Relaxed structures from a DFT study of Ge (Fd-3m) with Bi on 1.56% of the Ge sites (6.8×10²⁰ cm⁻³); periodic array of neutral dopants, at the undoped r2SCAN lattice

They can include metastable forms, forms that only their symmetry keeps from distorting, and reference structures, such as a clean host or a free molecule. Many lattices were held, and may come from another functional.

A doped cell (1 Bi and 63 Ge atoms), relaxed in r2SCAN on the undoped crystal's lattice:
64
Lattice="11.353 0 0 0 11.353 0 0 0 11.353" pbc="T T T"
Ge 0.749 0.728 0.746
Ge 6.351 0.697 0.746
Ge 3.55 3.554 0.713
Ge 9.239 3.585 0.744
Ge 0.714 6.387 0.71
Ge 6.383 6.389 0.712
Ge 3.547 9.222 0.71
Ge 9.21 9.19 0.743
Ge 4.955 2.138 2.144
Ge 10.644 2.132 2.138
Ge 2.132 4.971 2.129
Ge 7.803 4.985 2.141
Ge 4.966 7.807 2.128
Ge 10.648 7.792 2.141
Ge 2.146 10.641 2.143
Ge 7.809 10.645 2.138
Ge 3.55 0.713 3.544
Ge 9.227 0.712 3.547
Ge 0.716 3.553 3.546
Ge 6.387 3.554 3.547
Ge 3.55 6.389 3.547
Ge 9.226 6.388 3.544
Ge 0.713 9.223 3.545
Ge 6.385 9.223 3.545
Ge 2.149 2.138 4.95
Ge 10.653 4.988 4.948
Ge 7.801 7.789 4.948
Ge 4.953 10.642 4.949
Ge 7.81 2.133 4.956
Ge 4.969 4.969 4.965
Ge 2.132 7.809 4.964
Ge 10.646 10.647 4.957
Ge 0.75 0.699 6.347
Ge 6.351 0.728 6.347
Ge 9.215 3.591 6.346
Ge 9.236 9.19 6.345
Ge 3.551 3.553 6.384
Ge 0.716 6.39 6.383
Ge 6.386 6.385 6.382
Ge 3.55 9.225 6.382
Ge 10.78 2.266 7.667
Ge 7.669 10.51 7.667
Ge 4.959 2.131 7.807
Ge 2.147 4.985 7.8
Ge 7.808 4.977 7.805
Ge 4.952 7.789 7.797
Ge 10.642 7.799 7.803
Ge 2.141 10.646 7.806
Ge 3.549 0.712 9.224
Bi 9.226 0.708 9.218
Ge 0.747 3.587 9.237
Ge 6.35 3.587 9.212
Ge 3.549 6.388 9.223
Ge 9.225 6.389 9.222
Ge 0.746 9.19 9.207
Ge 6.347 9.189 9.234
Ge 2.141 2.133 10.642
Ge 4.952 4.986 10.648
Ge 10.644 4.979 10.642
Ge 2.144 7.792 10.644
Ge 7.805 7.798 10.64
Ge 4.958 10.646 10.644
Ge 7.674 2.261 10.774
Ge 10.78 10.512 10.777
